Relaxed structures: TiSn2S3Se3

In TiSn2S3Se3, one Sn atom in 8 (site 2 of 2) was replaced by Ga, Sb or Bi. All runs used one cell of 36 atoms, in which the atoms and the lattice relaxed.

TiSn2S3Se3 (P3m1), relaxed in PBE+D3(BJ):
{"group": "P3m1", "cell": {"a": 3.665, "c": 17.603}, "sites": [["S", "1b", "1/3", "2/3", 0.587], ["S", "1c", "2/3", "1/3", 0.0845], ["S", "1c", "2/3", "1/3", 0.4279], ["Se", "1b", "1/3", "2/3", 0.2502], ["Se", "1b", "1/3", "2/3", 0.9065], ["Se", "1c", "2/3", "1/3", 0.7441], ["Sn", "1a", 0, 0, 0.3434], ["Sn", "1a", 0, 0, 0.9998], ["Ti", "1a", 0, 0, 0.6566]]}

Ga substituting for Sn (site 2 of 2) in TiSn2S3Se3 (P3m1), 1 in 8, spin-polarized, relaxed in PBE+D3(BJ):
{"group": "P3m1", "cell": {"a": 7.256, "c": 17.712}, "sites": [["Ga", "1a", 0, 0, 0.3506], ["S", "1b", "1/3", "2/3", 0.5854], ["S", "1c", "2/3", "1/3", 0.0849], ["S", "1c", "2/3", "1/3", 0.4289], ["S", "3d", 0.163, 0.326, 0.4265], ["S", "3d", 0.1665, 0.333, 0.0845], ["S", "3d", 0.3331, 0.1666, 0.5855], ["Se", "1b", "1/3", "2/3", 0.2488], ["Se", "1b", "1/3", "2/3", 0.9064], ["Se", "1c", "2/3", "1/3", 0.7435], ["Se", "3d", 0.1667, 0.3334, 0.7436], ["Se", "3d", 0.3206, 0.1603, 0.2525], ["Se", "3d", 0.3336, 0.1668, 0.9061], ["Sn", "1a", 0, 0, 0.9996], ["Sn", "3d", 0.0005, 0.5003, 0.3448], ["Sn", "3d", 0.5002, 0.0003, 0.0001], ["Ti", "1a", 0, 0, 0.6555], ["Ti", "3d", 0.0001, 0.5001, 0.6552]]}

Sb substituting for Sn (site 2 of 2) in TiSn2S3Se3 (P3m1), 1 in 8, spin-polarized, relaxed in PBE+D3(BJ):
{"group": "P3m1", "cell": {"a": 7.331, "c": 17.603}, "sites": [["S", "1b", "1/3", "2/3", 0.5867], ["S", "1c", "2/3", "1/3", 0.0844], ["S", "1c", "2/3", "1/3", 0.428], ["S", "3d", 0.1667, 0.3334, 0.0844], ["S", "3d", 0.1694, 0.3388, 0.4295], ["S", "3d", 0.3332, 0.1666, 0.5868], ["Sb", "1a", 0, 0, 0.3422], ["Se", "1b", "1/3", "2/3", 0.2509], ["Se", "1b", "1/3", "2/3", 0.9063], ["Se", "1c", "2/3", "1/3", 0.7439], ["Se", "3d", 0.1667, 0.3334, 0.744], ["Se", "3d", 0.3333, 0.1666, 0.9063], ["Se", "3d", 0.3388, 0.1694, 0.249], ["Sn", "1a", 0, 0, 0.9996], ["Sn", "3d", 0.0001, 0.5, 0.9995], ["Sn", "3d", 0.0008, 0.5004, 0.3442], ["Ti", "1a", 0, 0, 0.6563], ["Ti", "3d", 0.0004, 0.5002, 0.6568]]}

Bi substituting for Sn (site 2 of 2) in TiSn2S3Se3 (P3m1), 1 in 8, spin-polarized, relaxed in PBE+D3(BJ):
{"group": "P3m1", "cell": {"a": 7.358, "c": 17.622}, "sites": [["Bi", "1a", 0, 0, 0.343], ["S", "1b", "1/3", "2/3", 0.589], ["S", "1c", "2/3", "1/3", 0.0831], ["S", "1c", "2/3", "1/3", 0.4275], ["S", "3d", 0.1668, 0.3336, 0.0836], ["S", "3d", 0.1756, 0.3511, 0.4308], ["S", "3d", 0.3336, 0.1668, 0.5879], ["Se", "1b", "1/3", "2/3", 0.25], ["Se", "1b", "1/3", "2/3", 0.906], ["Se", "1c", "2/3", "1/3", 0.7446], ["Se", "3d", 0.1664, 0.3327, 0.7443], ["Se", "3d", 0.3328, 0.1664, 0.9062], ["Se", "3d", 0.3474, 0.1737, 0.2475], ["Sn", "1a", 0, 0, 0.9995], ["Sn", "3d", 0.0001, 0.5, 0.999], ["Sn", "3d", 0.0011, 0.5006, 0.3437], ["Ti", "1a", 0, 0, 0.6565], ["Ti", "3d", 0.0001, 0.5, 0.6572]]}
